Relaxed structures: W3MoS3Se5

Hydrostatic pressure was applied to W3MoS3Se5. The atoms and the lattice relaxed at each pressure.

W3MoS3Se5 (P3m1), relaxed in LDA (VASP):
{"group": "P3m1", "cell": {"a": 3.207, "c": 25.139}, "sites": [["Mo", "1a", 0, 0, 0.8757], ["S", "1a", 0, 0, 0.0618], ["S", "1a", 0, 0, 0.6896], ["S", "1c", "2/3", "1/3", 0.3099], ["Se", "1a", 0, 0, 0.1902], ["Se", "1a", 0, 0, 0.5611], ["Se", "1c", "2/3", "1/3", 0.4384], ["Se", "1c", "2/3", "1/3", 0.8089], ["Se", "1c", "2/3", "1/3", 0.9425], ["W", "1a", 0, 0, 0.3707], ["W", "1c", "2/3", "1/3", 0.1225], ["W", "1c", "2/3", "1/3", 0.6288]]}

W3MoS3Se5 (P3m1), relaxed in r2SCAN+rVV10 (our DFT code):
{"group": "P3m1", "cell": {"a": 3.25, "c": 25.795}, "sites": [["Mo", "1a", 0, 0, 0.8757], ["S", "1a", 0, 0, 0.0637], ["S", "1a", 0, 0, 0.6877], ["S", "1c", "2/3", "1/3", 0.3117], ["Se", "1a", 0, 0, 0.1884], ["Se", "1a", 0, 0, 0.563], ["Se", "1c", "2/3", "1/3", 0.4364], ["Se", "1c", "2/3", "1/3", 0.8107], ["Se", "1c", "2/3", "1/3", 0.9407], ["W", "1a", 0, 0, 0.3708], ["W", "1c", "2/3", "1/3", 0.1228], ["W", "1c", "2/3", "1/3", 0.6286]]}

W3MoS3Se5 (P3m1), relaxed in HSE06+D3(BJ) (our DFT code):
{"group": "P3m1", "cell": {"a": 3.189, "c": 24.603}, "sites": [["Mo", "1a", 0, 0, 0.8756], ["S", "1a", 0, 0, 0.0608], ["S", "1a", 0, 0, 0.6904], ["S", "1c", "2/3", "1/3", 0.3089], ["Se", "1a", 0, 0, 0.1917], ["Se", "1a", 0, 0, 0.5595], ["Se", "1c", "2/3", "1/3", 0.4398], ["Se", "1c", "2/3", "1/3", 0.8077], ["Se", "1c", "2/3", "1/3", 0.9435], ["W", "1a", 0, 0, 0.371], ["W", "1c", "2/3", "1/3", 0.1228], ["W", "1c", "2/3", "1/3", 0.6283]]}

W3MoS3Se5 (P3m1), at 1.5 GPa, relaxed in r2SCAN+D3(BJ) (our DFT code):
{"group": "P3m1", "cell": {"a": 3.233, "c": 25.108}, "sites": [["Mo", "1a", 0, 0, 0.8757], ["S", "1a", 0, 0, 0.062], ["S", "1a", 0, 0, 0.6894], ["S", "1c", "2/3", "1/3", 0.31], ["Se", "1a", 0, 0, 0.1901], ["Se", "1a", 0, 0, 0.5613], ["Se", "1c", "2/3", "1/3", 0.4381], ["Se", "1c", "2/3", "1/3", 0.809], ["Se", "1c", "2/3", "1/3", 0.9424], ["W", "1a", 0, 0, 0.3707], ["W", "1c", "2/3", "1/3", 0.1227], ["W", "1c", "2/3", "1/3", 0.6287]]}

W3MoS3Se5 (P3m1), at 1.5 GPa, relaxed in rVV10 (our DFT code):
{"group": "P3m1", "cell": {"a": 3.282, "c": 25.332}, "sites": [["Mo", "1a", 0, 0, 0.8757], ["S", "1a", 0, 0, 0.0616], ["S", "1a", 0, 0, 0.6899], ["S", "1c", "2/3", "1/3", 0.3094], ["Se", "1a", 0, 0, 0.1908], ["Se", "1a", 0, 0, 0.5607], ["Se", "1c", "2/3", "1/3", 0.4386], ["Se", "1c", "2/3", "1/3", 0.8083], ["Se", "1c", "2/3", "1/3", 0.9432], ["W", "1a", 0, 0, 0.3704], ["W", "1c", "2/3", "1/3", 0.1226], ["W", "1c", "2/3", "1/3", 0.6289]]}

W3MoS3Se5 (P3m1), at 1.5 GPa, relaxed in LDA (VASP):
{"group": "P3m1", "cell": {"a": 3.193, "c": 24.635}, "sites": [["Mo", "1a", 0, 0, 0.8756], ["S", "1a", 0, 0, 0.0605], ["S", "1a", 0, 0, 0.6909], ["S", "1c", "2/3", "1/3", 0.3086], ["Se", "1a", 0, 0, 0.1917], ["Se", "1a", 0, 0, 0.5597], ["Se", "1c", "2/3", "1/3", 0.4398], ["Se", "1c", "2/3", "1/3", 0.8075], ["Se", "1c", "2/3", "1/3", 0.9439], ["W", "1a", 0, 0, 0.3706], ["W", "1c", "2/3", "1/3", 0.1226], ["W", "1c", "2/3", "1/3", 0.6288]]}

W3MoS3Se5 (P3m1), at 1.5 GPa, relaxed in r2SCAN+rVV10 (our DFT code):
{"group": "P3m1", "cell": {"a": 3.236, "c": 25.221}, "sites": [["Mo", "1a", 0, 0, 0.8757], ["S", "1a", 0, 0, 0.0623], ["S", "1a", 0, 0, 0.6891], ["S", "1c", "2/3", "1/3", 0.3102], ["Se", "1a", 0, 0, 0.1899], ["Se", "1a", 0, 0, 0.5614], ["Se", "1c", "2/3", "1/3", 0.4379], ["Se", "1c", "2/3", "1/3", 0.8092], ["Se", "1c", "2/3", "1/3", 0.9422], ["W", "1a", 0, 0, 0.3707], ["W", "1c", "2/3", "1/3", 0.1228], ["W", "1c", "2/3", "1/3", 0.6286]]}

W3MoS3Se5 (P3m1), at 1.5 GPa, relaxed in HSE06+D3(BJ) (our DFT code):
{"group": "P3m1", "cell": {"a": 3.176, "c": 24.277}, "sites": [["Mo", "1a", 0, 0, 0.8756], ["S", "1a", 0, 0, 0.0598], ["S", "1a", 0, 0, 0.6914], ["S", "1c", "2/3", "1/3", 0.308], ["Se", "1a", 0, 0, 0.1926], ["Se", "1a", 0, 0, 0.5586], ["Se", "1c", "2/3", "1/3", 0.4407], ["Se", "1c", "2/3", "1/3", 0.8068], ["Se", "1c", "2/3", "1/3", 0.9444], ["W", "1a", 0, 0, 0.3709], ["W", "1c", "2/3", "1/3", 0.1228], ["W", "1c", "2/3", "1/3", 0.6284]]}

W3MoS3Se5 (P3m1), at 3 GPa, relaxed in r2SCAN+D3(BJ) (our DFT code):
{"group": "P3m1", "cell": {"a": 3.22, "c": 24.741}, "sites": [["Mo", "1a", 0, 0, 0.8757], ["S", "1a", 0, 0, 0.061], ["S", "1a", 0, 0, 0.6904], ["S", "1c", "2/3", "1/3", 0.309], ["Se", "1a", 0, 0, 0.1911], ["Se", "1a", 0, 0, 0.5603], ["Se", "1c", "2/3", "1/3", 0.4391], ["Se", "1c", "2/3", "1/3", 0.8079], ["Se", "1c", "2/3", "1/3", 0.9434], ["W", "1a", 0, 0, 0.3706], ["W", "1c", "2/3", "1/3", 0.1227], ["W", "1c", "2/3", "1/3", 0.6287]]}

W3MoS3Se5 (P3m1), at 3 GPa, relaxed in rVV10 (our DFT code):
{"group": "P3m1", "cell": {"a": 3.268, "c": 24.981}, "sites": [["Mo", "1a", 0, 0, 0.8757], ["S", "1a", 0, 0, 0.0606], ["S", "1a", 0, 0, 0.6908], ["S", "1c", "2/3", "1/3", 0.3084], ["Se", "1a", 0, 0, 0.1918], ["Se", "1a", 0, 0, 0.5597], ["Se", "1c", "2/3", "1/3", 0.4396], ["Se", "1c", "2/3", "1/3", 0.8074], ["Se", "1c", "2/3", "1/3", 0.9441], ["W", "1a", 0, 0, 0.3704], ["W", "1c", "2/3", "1/3", 0.1226], ["W", "1c", "2/3", "1/3", 0.6289]]}

W3MoS3Se5 (P3m1), at 3 GPa, relaxed in LDA (VASP):
{"group": "P3m1", "cell": {"a": 3.181, "c": 24.302}, "sites": [["Mo", "1a", 0, 0, 0.8757], ["S", "1a", 0, 0, 0.0595], ["S", "1a", 0, 0, 0.6919], ["S", "1c", "2/3", "1/3", 0.3076], ["Se", "1a", 0, 0, 0.1927], ["Se", "1a", 0, 0, 0.5587], ["Se", "1c", "2/3", "1/3", 0.4407], ["Se", "1c", "2/3", "1/3", 0.8065], ["Se", "1c", "2/3", "1/3", 0.9449], ["W", "1a", 0, 0, 0.3706], ["W", "1c", "2/3", "1/3", 0.1225], ["W", "1c", "2/3", "1/3", 0.6288]]}

W3MoS3Se5 (P3m1), at 3 GPa, relaxed in r2SCAN+rVV10 (our DFT code):
{"group": "P3m1", "cell": {"a": 3.223, "c": 24.836}, "sites": [["Mo", "1a", 0, 0, 0.8757], ["S", "1a", 0, 0, 0.0613], ["S", "1a", 0, 0, 0.6901], ["S", "1c", "2/3", "1/3", 0.3092], ["Se", "1a", 0, 0, 0.191], ["Se", "1a", 0, 0, 0.5604], ["Se", "1c", "2/3", "1/3", 0.439], ["Se", "1c", "2/3", "1/3", 0.8081], ["Se", "1c", "2/3", "1/3", 0.9433], ["W", "1a", 0, 0, 0.3707], ["W", "1c", "2/3", "1/3", 0.1227], ["W", "1c", "2/3", "1/3", 0.6286]]}

W3MoS3Se5 (P3m1), at 3 GPa, relaxed in HSE06+D3(BJ) (our DFT code):
{"group": "P3m1", "cell": {"a": 3.164, "c": 24.031}, "sites": [["Mo", "1a", 0, 0, 0.8756], ["S", "1a", 0, 0, 0.0591], ["S", "1a", 0, 0, 0.6922], ["S", "1c", "2/3", "1/3", 0.3072], ["Se", "1a", 0, 0, 0.1933], ["Se", "1a", 0, 0, 0.5579], ["Se", "1c", "2/3", "1/3", 0.4414], ["Se", "1c", "2/3", "1/3", 0.8061], ["Se", "1c", "2/3", "1/3", 0.9452], ["W", "1a", 0, 0, 0.3708], ["W", "1c", "2/3", "1/3", 0.1227], ["W", "1c", "2/3", "1/3", 0.6285]]}

W3MoS3Se5 (P3m1), at 4.5 GPa, relaxed in r2SCAN+D3(BJ) (our DFT code):
{"group": "P3m1", "cell": {"a": 3.207, "c": 24.453}, "sites": [["Mo", "1a", 0, 0, 0.8757], ["S", "1a", 0, 0, 0.0602], ["S", "1a", 0, 0, 0.6912], ["S", "1c", "2/3", "1/3", 0.3082], ["Se", "1a", 0, 0, 0.192], ["Se", "1a", 0, 0, 0.5594], ["Se", "1c", "2/3", "1/3", 0.44], ["Se", "1c", "2/3", "1/3", 0.8071], ["Se", "1c", "2/3", "1/3", 0.9442], ["W", "1a", 0, 0, 0.3706], ["W", "1c", "2/3", "1/3", 0.1226], ["W", "1c", "2/3", "1/3", 0.6287]]}

W3MoS3Se5 (P3m1), at 4.5 GPa, relaxed in rVV10 (our DFT code):
{"group": "P3m1", "cell": {"a": 3.254, "c": 24.709}, "sites": [["Mo", "1a", 0, 0, 0.8757], ["S", "1a", 0, 0, 0.0599], ["S", "1a", 0, 0, 0.6916], ["S", "1c", "2/3", "1/3", 0.3077], ["Se", "1a", 0, 0, 0.1926], ["Se", "1a", 0, 0, 0.5589], ["Se", "1c", "2/3", "1/3", 0.4404], ["Se", "1c", "2/3", "1/3", 0.8066], ["Se", "1c", "2/3", "1/3", 0.9449], ["W", "1a", 0, 0, 0.3704], ["W", "1c", "2/3", "1/3", 0.1226], ["W", "1c", "2/3", "1/3", 0.6289]]}

W3MoS3Se5 (P3m1), at 4.5 GPa, relaxed in LDA (VASP):
{"group": "P3m1", "cell": {"a": 3.169, "c": 24.05}, "sites": [["Mo", "1a", 0, 0, 0.8757], ["S", "1a", 0, 0, 0.0588], ["S", "1a", 0, 0, 0.6926], ["S", "1c", "2/3", "1/3", 0.3068], ["Se", "1a", 0, 0, 0.1935], ["Se", "1a", 0, 0, 0.5579], ["Se", "1c", "2/3", "1/3", 0.4415], ["Se", "1c", "2/3", "1/3", 0.8057], ["Se", "1c", "2/3", "1/3", 0.9457], ["W", "1a", 0, 0, 0.3705], ["W", "1c", "2/3", "1/3", 0.1225], ["W", "1c", "2/3", "1/3", 0.6288]]}

W3MoS3Se5 (P3m1), at 4.5 GPa, relaxed in r2SCAN+rVV10 (our DFT code):
{"group": "P3m1", "cell": {"a": 3.211, "c": 24.543}, "sites": [["Mo", "1a", 0, 0, 0.8757], ["S", "1a", 0, 0, 0.0605], ["S", "1a", 0, 0, 0.6909], ["S", "1c", "2/3", "1/3", 0.3084], ["Se", "1a", 0, 0, 0.1919], ["Se", "1a", 0, 0, 0.5595], ["Se", "1c", "2/3", "1/3", 0.4398], ["Se", "1c", "2/3", "1/3", 0.8073], ["Se", "1c", "2/3", "1/3", 0.9441], ["W", "1a", 0, 0, 0.3707], ["W", "1c", "2/3", "1/3", 0.1227], ["W", "1c", "2/3", "1/3", 0.6286]]}

W3MoS3Se5 (P3m1), at 4.5 GPa, relaxed in HSE06+D3(BJ) (our DFT code):
{"group": "P3m1", "cell": {"a": 3.153, "c": 23.83}, "sites": [["Mo", "1a", 0, 0, 0.8756], ["S", "1a", 0, 0, 0.0584], ["S", "1a", 0, 0, 0.6928], ["S", "1c", "2/3", "1/3", 0.3066], ["Se", "1a", 0, 0, 0.1939], ["Se", "1a", 0, 0, 0.5573], ["Se", "1c", "2/3", "1/3", 0.442], ["Se", "1c", "2/3", "1/3", 0.8054], ["Se", "1c", "2/3", "1/3", 0.9458], ["W", "1a", 0, 0, 0.3708], ["W", "1c", "2/3", "1/3", 0.1227], ["W", "1c", "2/3", "1/3", 0.6286]]}
